Relaxed structures: Ag2CuAsO4

In Ag2CuAsO4, every Ag atom was replaced by Na or Au. Each began in the structure of Ag2CuAsO4, and the atoms and the lattice relaxed within its symmetry.

Ag2CuAsO4 (P1), relaxed in PBEsol (VASP):
8
Lattice="4.9947 0.0156 -0.054 0.3834 4.9807 -0.0459 2.2148 2.1776 4.2117" pbc="T T T"
O 3.873 3.593 0.996
O 1.152 1.83 1.098
As 4.898 2.628 1.993
Ag 2.309 4.863 2.221
O 4.343 6.334 2.614
O 5.642 3.613 3.209
Cu 4.328 5.123 4.093
Ag 2.619 7.128 4.152

Ag2CuAsO4 (P1), relaxed in HSE06 (VASP):
8
Lattice="4.9913 -0.053 0.0719 0.313 5.0528 0.0362 2.2911 2.2434 4.5172" pbc="T T T"
Ag 4.95 0.009 0.079
O 1.095 1.837 1.253
O 3.913 3.536 1.262
As 4.911 2.609 2.268
Ag 2.385 4.98 2.374
O 4.284 6.478 3.07
O 5.687 3.589 3.416
Cu 4.349 5.177 4.493

Na2CuAsO4 (P1), relaxed in PBEsol (VASP):
8
Lattice="4.9508 -0.1581 0.2276 0.2092 4.9996 0.1225 2.3629 2.2433 4.536" pbc="T T T"
O 1.008 1.692 1.286
O 3.835 3.43 1.377
As 4.833 2.492 2.424
Na 2.445 5.013 2.405
O 4.033 6.389 3.424
O 5.698 3.518 3.505
Na 7.173 2.306 4.74
Cu 4.617 4.964 4.666

Au2CuAsO4 (P1), relaxed in PBEsol (VASP):
8
Lattice="5.3314 0.7636 -0.0425 1.1773 5.3779 0.3176 2.7116 2.9751 4.3081" pbc="T T T"
O 1.533 2.707 1.03
O 4.229 4.254 1.531
As 5.711 3.72 2.225
Au 2.899 5.479 2.417
O 6.683 7.417 3.06
O 6.148 4.668 3.601
Cu 5.424 6.581 4.221
Au 2.791 3.235 4.263

Na2CuAsO4 (P1), held on the lattice of Ag2CuAsO4, relaxed in r2SCAN (VASP):
8
Lattice="5.0022 0.0227 -0.0264 0.3906 5.047 -0.0443 2.2449 2.2092 4.253" pbc="T T T"
Cu 2.4 2.47 0.113
O 3.918 3.658 0.947
O 0.944 1.716 1.144
As 4.819 2.68 2.023
Na 2.556 5.085 2.153
O 3.821 1.631 2.904
O 5.772 3.731 2.988
Na 7.118 2.364 4.216

Na2CuAsO4 (P1), held on the lattice of Ag2CuAsO4, relaxed in PBEsol (VASP):
8
Lattice="4.9949 0.0158 -0.0538 0.3836 4.9806 -0.0462 2.2152 2.1773 4.2116" pbc="T T T"
Cu 2.366 2.486 0.062
O 3.876 3.611 0.918
O 0.96 1.705 1.115
As 4.797 2.632 1.992
Na 2.523 4.999 2.12
O 3.824 1.546 2.891
O 5.747 3.701 2.964
Na 7.087 2.309 4.141

Na2CuAsO4 (P1), held on the lattice of Ag2CuAsO4, relaxed in HSE06 (VASP):
8
Lattice="5.001 -0.0611 0.0857 0.3054 5.0608 0.0523 2.3039 2.2568 4.5571" pbc="T T T"
Cu 2.455 2.51 0.146
O 0.914 1.759 1.262
O 3.894 3.604 1.262
As 4.822 2.615 2.294
Na 2.503 5.127 2.363
O 3.831 1.578 3.192
O 5.751 3.633 3.304
Na 7.161 2.38 4.62
